Relaxed structures: TiAg3

Films of TiAg3 with (111) faces were cut to different thicknesses. Each has the bulk's composition, and bare surfaces. The in-plane lattice was held at the bulk's, and all atoms relaxed.

The (111) surface of TiAg3 (Pm-3m), 4.7 Å film, spin-polarized, relaxed in PBEsol (VASP):
8
Lattice="5.7707 0 0 -2.8853 4.9975 0 0 0 15.3559" pbc="T T F"
Ag 0 1.641 6.356
Ag -1.464 4.177 6.356
Ag 1.464 4.177 6.356
Ti 2.885 1.666 6.906
Ti 0 3.332 8.45
Ag 1.421 0.82 9
Ag 4.35 0.82 9
Ag 2.885 3.357 9

The (111) surface of TiAg3 (Pm-3m), 7.1 Å film, spin-polarized, relaxed in PBEsol (VASP):
12
Lattice="5.7707 0 0 -2.8853 4.9975 0 0 0 17.7117" pbc="T T F"
Ti 2.885 1.666 6.523
Ag 0 1.674 6.55
Ag -1.436 4.161 6.55
Ag 1.436 4.161 6.55
Ag 1.443 0.833 8.856
Ag 4.328 0.833 8.856
Ti 0 3.332 8.856
Ag 2.885 3.332 8.856
Ti 0 0 11.188
Ag -1.436 2.503 11.161
Ag 1.436 2.503 11.161
Ag 0 4.99 11.161

The (111) surface of TiAg3 (Pm-3m), 9.4 Å film, spin-polarized, relaxed in PBEsol (VASP):
16
Lattice="5.7707 0 0 -2.8853 4.9975 0 0 0 20.0676" pbc="T T F"
Ag 0 1.656 6.526
Ag -1.451 4.169 6.526
Ag 1.451 4.169 6.526
Ti 2.885 1.666 6.581
Ti 0 3.332 8.733
Ag 1.434 0.828 8.898
Ag 4.336 0.828 8.898
Ag 2.885 3.341 8.898
Ag -1.434 2.504 11.169
Ag 1.434 2.504 11.169
Ag 0 4.988 11.169
Ti 0 0 11.335
Ag 0 1.676 13.542
Ti 2.885 1.666 13.486
Ag -1.434 4.16 13.542
Ag 1.434 4.16 13.542
